Relaxed structures: Cs2CoSiO4

In Cs2CoSiO4, one Si atom in 4 was replaced by B, Al or V. All runs used one cell of 32 atoms, in which the atoms and the lattice relaxed.

Cs2CoSiO4 (Cmc21), spin-polarized, relaxed in r2SCAN:
{"group": "Cmc2_1", "cell": {"a": 5.816, "b": 12.481, "c": 8.141}, "sites": [["Co", "4a", 0, 0.2068, 0.5763], ["Cs", "4a", 0, 0.0732, 0.9981], ["Cs", "4a", 0, 0.4059, 0.8505], ["O", "4a", 0, 0.1729, 0.3329], ["O", "4a", 0, 0.3549, 0.4767], ["O", "8b", 0.2288, 0.3406, 0.1899], ["Si", "4a", 0, 0.3022, 0.2906]]}

Cs2CoSiO4 (Cmc21), spin-polarized, relaxed in PBEsol:
{"group": "Cmc2_1", "cell": {"a": 5.771, "b": 12.348, "c": 8.068}, "sites": [["Co", "4a", 0, 0.2051, 0.4235], ["Cs", "4a", 0, 0.0719, 0.0025], ["Cs", "4a", 0, 0.4048, 0.1498], ["O", "4a", 0, 0.1718, 0.6685], ["O", "4a", 0, 0.3552, 0.5198], ["O", "8b", 0.2309, 0.3437, 0.8109], ["Si", "4a", 0, 0.3031, 0.7093]]}

Cs2CoSiO4 (Cmc21), spin-polarized, relaxed in r2SCAN+rVV10:
{"group": "Cmc2_1", "cell": {"a": 5.791, "b": 12.283, "c": 8.085}, "sites": [["Co", "4a", 0, 0.206, 0.5765], ["Cs", "4a", 0, 0.0707, 0.9995], ["Cs", "4a", 0, 0.4058, 0.8489], ["O", "4a", 0, 0.1726, 0.3313], ["O", "4a", 0, 0.3564, 0.4785], ["O", "8b", 0.2293, 0.344, 0.1898], ["Si", "4a", 0, 0.304, 0.2904]]}

Cs2CoSiO4 (Cmc21), spin-polarized, relaxed in HISS:
{"group": "Cmc2_1", "cell": {"a": 5.82, "b": 12.546, "c": 8.121}, "sites": [["Co", "4a", 0, 0.2067, 0.5765], ["Cs", "4a", 0, 0.0767, 0.9963], ["Cs", "4a", 0, 0.4081, 0.8531], ["O", "4a", 0, 0.1738, 0.3329], ["O", "4a", 0, 0.3538, 0.4758], ["O", "8b", 0.2271, 0.3386, 0.19], ["Si", "4a", 0, 0.3016, 0.2904]]}

B substituting for Si in Cs2CoSiO4 (Cmc21), 1 in 4, spin-polarized, relaxed in r2SCAN:
32
Lattice="2.8974 -6.2207 0.0662 5.7816 -0.0904 8.0702 -5.7632 -0.0699 8.0572" pbc="T T T"
O 1.635 -2.279 1.67
O 2.975 -4.049 2.753
O 2.892 -1.93 3.762
Cs 0.054 -1.012 4.025
Co 2.91 -3.634 4.592
O 4.438 -4.18 5.55
O -1.287 -4.243 5.573
O 1.367 -4.101 5.555
Si 5.781 -3.796 6.411
Si 0.014 -3.743 6.416
O -0.041 -2.15 6.819
O 5.819 -2.198 6.815
Cs 2.912 -1.256 6.914
Cs -2.902 -1.233 6.972
O 0.058 -4.476 7.887
O 5.739 -4.501 7.896
Cs 2.905 -5.381 8.058
Cs -2.88 -5.218 8.121
Co -0.103 -2.659 8.803
Co 5.874 -2.657 8.777
O 1.57 -2.087 9.607
O 4.233 -2.11 9.593
O -1.701 -2.181 9.664
B -2.85 -2.647 10.443
Si 2.896 -2.576 10.422
O 2.899 -4.19 10.761
Cs 0.035 -5.298 10.855
Cs 5.819 -5.181 10.935
O 2.916 -1.919 11.936
Cs -0.022 -1.075 12.083
Co 2.908 -3.764 12.734
O 1.328 -4.363 13.64

B substituting for Si in Cs2CoSiO4 (Cmc21), 1 in 4, spin-polarized, relaxed in PBEsol:
32
Lattice="2.872 -6.1421 0.0696 5.7329 -0.0934 8.0102 -5.7296 -0.0818 8.0078" pbc="T T T"
O 1.634 -2.13 1.605
O 2.911 -3.973 2.672
O 2.866 -1.867 3.715
Cs 0.065 -0.993 3.996
Co 2.889 -3.604 4.547
O 4.396 -4.211 5.519
O 1.356 -4.095 5.544
O -1.305 -4.22 5.557
Si 5.73 -3.781 6.372
Si 0.009 -3.708 6.392
O 5.768 -2.171 6.755
O -0.053 -2.102 6.792
Cs 2.89 -1.272 6.846
Cs -2.898 -1.216 6.898
O 5.702 -4.457 7.882
O 0.037 -4.409 7.889
Cs 2.875 -5.312 7.983
Cs -2.868 -5.197 8.071
Co -0.123 -2.585 8.749
Co 5.843 -2.61 8.717
O 1.536 -2.092 9.528
O 4.203 -2.104 9.522
O -1.67 -2.133 9.583
B -2.856 -2.598 10.374
Si 2.868 -2.579 10.359
O 2.869 -4.195 10.708
Cs -0.004 -5.214 10.8
Cs 5.779 -5.11 10.88
O 2.876 -1.917 11.877
Cs -0.052 -1.066 12.001
Co 2.867 -3.76 12.664
O 1.327 -4.374 13.561

B substituting for Si in Cs2CoSiO4 (Cmc21), 1 in 4, spin-polarized, relaxed in r2SCAN+rVV10:
32
Lattice="2.8861 -6.1118 0.0548 5.7634 -0.0727 8.0135 -5.7434 -0.0559 7.9994" pbc="T T T"
O 1.632 -2.187 1.663
O 2.956 -3.982 2.728
O 2.883 -1.881 3.762
Cs 0.046 -0.949 3.996
Co 2.899 -3.585 4.568
O -1.289 -4.207 5.53
O 1.361 -4.075 5.505
O 4.424 -4.135 5.501
Si 0.011 -3.693 6.364
Si 5.766 -3.733 6.359
O -0.035 -2.098 6.745
O 5.799 -2.133 6.74
Cs 2.903 -1.211 6.833
Cs -2.889 -1.202 6.903
O 0.058 -4.408 7.841
O 5.72 -4.421 7.849
Cs 2.898 -5.309 8.012
Cs -2.873 -5.161 8.068
Co -0.1 -2.588 8.736
Co 5.857 -2.573 8.708
O 1.563 -1.981 9.527
O 4.221 -2 9.517
O -1.687 -2.095 9.606
Si 2.886 -2.482 10.338
B -2.843 -2.565 10.369
O 2.888 -4.097 10.665
Cs 0.034 -5.192 10.757
Cs 5.793 -5.064 10.831
O 2.905 -1.84 11.859
Cs -0.015 -1 12
Co 2.899 -3.684 12.637
O 1.328 -4.305 13.538

B substituting for Si in Cs2CoSiO4 (Cmc21), 1 in 4, spin-polarized, relaxed in HISS:
32
Lattice="2.8785 -6.2601 0.0613 5.7649 -0.0751 8.0388 -5.7586 -0.0796 8.0342" pbc="T T T"
O 1.662 -2.215 1.674
O 2.895 -4.066 2.782
O 2.882 -1.979 3.796
Cs 0.043 -1.072 3.975
Co 2.889 -3.65 4.58
O -1.277 -4.247 5.536
O 1.358 -4.08 5.498
O 4.405 -4.136 5.493
Si 0.008 -3.752 6.377
Si 5.76 -3.802 6.362
O -0.045 -2.176 6.787
O 5.821 -2.223 6.761
Cs 2.929 -1.236 6.942
Cs -2.909 -1.241 7.014
O 0.074 -4.495 7.826
O 5.694 -4.524 7.822
Cs 2.892 -5.408 8.029
Cs -2.883 -5.196 8.107
Co 5.86 -2.694 8.747
Co -0.094 -2.682 8.772
O 1.564 -2.076 9.573
O 4.207 -2.109 9.576
O -1.683 -2.264 9.693
B -2.878 -2.661 10.415
Si 2.878 -2.572 10.382
O 2.862 -4.181 10.702
Cs 0.008 -5.382 10.815
Cs 5.757 -5.245 10.891
O 2.885 -1.938 11.896
Cs -0.037 -1.117 12.035
Co 2.874 -3.786 12.678
O 1.279 -4.4 13.56

Al substituting for Si in Cs2CoSiO4 (Cmc21), 1 in 4, spin-polarized, relaxed in r2SCAN:
32
Lattice="2.9234 -6.2402 -0.012 5.8471 0.0151 8.1556 -5.8487 0.0141 8.1567" pbc="T T T"
O 1.501 -1.945 1.452
O 2.916 -4.194 2.81
O 2.931 -1.815 3.997
Cs 0.012 -0.943 4.034
Co 2.924 -3.629 4.666
O -1.319 -4.201 5.625
O 1.352 -4.21 5.629
O 4.493 -4.2 5.637
Si 0.016 -3.733 6.44
Si 5.831 -3.725 6.446
O 0.023 -2.121 6.798
O 5.827 -2.112 6.799
Cs -2.93 -1.143 6.928
Cs 2.93 -1.113 6.928
O 0.014 -4.385 7.96
O 5.833 -4.374 7.967
Cs 2.913 -5.295 8.125
Cs -2.912 -5.264 8.171
Co 0.011 -2.546 8.765
Co 5.837 -2.534 8.768
O -1.501 -1.948 9.603
O 1.603 -2.076 9.664
O 4.243 -2.07 9.67
Al -2.926 -2.459 10.499
Si 2.922 -2.521 10.519
O 2.924 -4.122 10.904
Cs -0.021 -5.079 11.028
Cs 5.863 -5.059 11.027
O 2.917 -1.816 12.007
Cs -0.016 -0.925 12.182
Co 2.92 -3.646 12.87
O 1.316 -4.181 13.787

Al substituting for Si in Cs2CoSiO4 (Cmc21), 1 in 4, spin-polarized, relaxed in PBEsol:
32
Lattice="2.9111 -6.1642 -0.0202 5.8211 0.0251 8.092 -5.8163 0.0284 8.0886" pbc="T T T"
O 1.488 -1.899 1.437
O 2.916 -4.17 2.774
O 2.915 -1.784 3.993
Cs 0.021 -0.918 3.978
Co 2.916 -3.613 4.641
O -1.328 -4.162 5.567
O 1.344 -4.171 5.563
O 4.482 -4.181 5.565
Si 0.012 -3.676 6.383
Si 5.811 -3.682 6.387
O 0.021 -2.058 6.728
O 5.8 -2.062 6.726
Cs -2.914 -1.126 6.869
Cs 2.916 -1.105 6.865
O 0.011 -4.321 7.911
O 5.809 -4.322 7.918
Cs 2.899 -5.221 8.045
Cs -2.896 -5.198 8.1
Co 0.007 -2.472 8.691
Co 5.815 -2.47 8.691
O -1.483 -1.858 9.525
O 1.588 -2.005 9.584
O 4.236 -1.996 9.586
Si 2.913 -2.465 10.435
Al -2.903 -2.411 10.422
O 2.918 -4.075 10.814
Cs -0.012 -4.991 10.925
Cs 5.847 -4.964 10.933
O 2.908 -1.775 11.939
Cs -0.016 -0.89 12.065
Co 2.913 -3.607 12.767
O 1.339 -4.14 13.665

Al substituting for Si in Cs2CoSiO4 (Cmc21), 1 in 4, spin-polarized, relaxed in r2SCAN+rVV10:
32
Lattice="2.9096 -6.1407 0.0017 5.8223 -0.0016 8.097 -5.8243 -0.0055 8.0984" pbc="T T T"
O 1.494 -1.863 1.448
O 2.898 -4.138 2.779
O 2.919 -1.778 3.991
Cs 0.01 -0.908 4.027
Co 2.909 -3.59 4.637
O -1.317 -4.194 5.589
O 1.35 -4.2 5.59
O 4.467 -4.18 5.601
Si 0.016 -3.712 6.398
Si 5.805 -3.699 6.404
O 0.023 -2.1 6.744
O 5.805 -2.086 6.746
Cs -2.916 -1.141 6.867
Cs 2.919 -1.114 6.885
O 0.016 -4.352 7.922
O 5.806 -4.337 7.93
Cs 2.9 -5.257 8.083
Cs -2.901 -5.227 8.125
Co 0.01 -2.515 8.712
Co 5.814 -2.498 8.716
O -1.494 -1.893 9.541
O 1.593 -2.017 9.607
O 4.227 -2.012 9.615
Al -2.915 -2.421 10.426
Si 2.909 -2.481 10.454
O 2.91 -4.085 10.818
Cs -0.023 -5.029 10.936
Cs 5.833 -5.013 10.934
O 2.903 -1.797 11.951
Cs -0.016 -0.903 12.116
Co 2.906 -3.63 12.787
O 1.311 -4.191 13.692

V substituting for Si in Cs2CoSiO4 (Cmc21), 1 in 4, spin-polarized, relaxed in r2SCAN:
32
Lattice="2.9109 -6.2076 -0.0032 5.8835 0.0319 8.1467 -5.9083 -0.0358 8.1648" pbc="T T T"
O 1.528 -2.046 1.564
V 2.943 -2.538 2.47
O 2.869 -4.276 2.728
O 2.928 -1.665 3.99
Cs -0.046 -0.905 4.089
Co 2.745 -3.569 4.61
O 4.553 -4.001 5.525
O 1.25 -4.33 5.606
O -1.414 -4.228 5.652
Si -0.047 -3.806 6.443
Si 5.868 -3.645 6.397
O 0.014 -2.19 6.798
Cs -2.921 -1.221 6.973
Cs 2.962 -1.151 6.951
O 5.829 -4.349 7.9
Cs 2.944 -5.231 8.045
O -0.041 -4.458 7.965
Cs -3.002 -5.329 8.082
Co 0.075 -2.614 8.757
Co 5.827 -2.539 8.76
O 1.612 -1.958 9.677
O 4.269 -1.985 9.716
O -1.49 -2.174 9.779
Si 2.925 -2.449 10.522
O 2.899 -4.061 10.864
Cs 5.812 -5.032 10.992
Cs -0.068 -5.001 11.092
O 2.912 -1.779 12.03
Cs -0.009 -0.915 12.224
Co 2.9 -3.626 12.848
O 1.317 -4.171 13.78
O 0.033 -2.075 14.984

V substituting for Si in Cs2CoSiO4 (Cmc21), 1 in 4, spin-polarized, relaxed in PBEsol:
32
Lattice="2.8757 -6.1447 -0.0081 5.8269 0.0448 8.0691 -5.845 -0.0328 8.0824" pbc="T T T"
O 1.501 -2.006 1.542
V 2.908 -2.515 2.446
O 2.817 -4.259 2.736
O 2.923 -1.671 3.987
Cs -0.057 -0.891 4.035
Co 2.769 -3.534 4.59
O 1.268 -4.336 5.501
O 4.459 -3.979 5.504
O -1.4 -4.23 5.568
Si 5.803 -3.592 6.347
Si -0.024 -3.79 6.355
O 0.042 -2.166 6.691
Cs -2.88 -1.236 6.906
Cs 2.934 -1.11 6.905
O -0.017 -4.427 7.887
O 5.779 -4.282 7.859
Cs -2.958 -5.267 7.998
Cs 2.912 -5.185 7.979
Co 0.08 -2.561 8.649
Co 5.761 -2.453 8.685
O 1.563 -1.856 9.587
O 4.223 -1.891 9.618
O -1.472 -2.189 9.651
Si 2.878 -2.384 10.423
O 2.85 -4.007 10.737
Cs 5.745 -4.946 10.869
Cs -0.072 -4.924 10.964
O 2.873 -1.739 11.948
Cs -0.004 -0.866 12.082
Co 2.872 -3.597 12.721
O 1.292 -4.149 13.617
O 0.03 -2.011 14.818

V substituting for Si in Cs2CoSiO4 (Cmc21), 1 in 4, spin-polarized, relaxed in r2SCAN+rVV10:
32
Lattice="2.8907 -6.1087 -0.0015 5.8427 0.0292 8.0797 -5.8847 -0.0457 8.1103" pbc="T T T"
O 1.516 -1.943 1.548
V 2.923 -2.466 2.446
O 2.834 -4.204 2.688
O 2.915 -1.619 3.976
Cs -0.047 -0.859 4.08
Co 2.706 -3.519 4.574
O 4.504 -3.986 5.483
O 1.242 -4.323 5.568
O -1.416 -4.214 5.611
Si 5.822 -3.616 6.343
Si -0.051 -3.779 6.396
O 0.013 -2.161 6.734
Cs -2.911 -1.215 6.912
Cs 2.944 -1.136 6.891
O -0.048 -4.413 7.925
O 5.788 -4.301 7.855
Cs -2.991 -5.283 8.04
Cs 2.918 -5.196 8
Co 0.071 -2.566 8.694
Co 5.788 -2.49 8.692
O 1.59 -1.875 9.609
O -1.489 -2.107 9.704
O 4.241 -1.925 9.65
Si 2.895 -2.395 10.446
O 2.856 -4.009 10.767
Cs 5.76 -4.959 10.888
Cs -0.09 -4.935 10.986
O 2.885 -1.744 11.962
Cs -0.021 -0.873 12.148
Co 2.862 -3.593 12.754
O 1.289 -4.169 13.674
O 0.016 -2.055 14.859
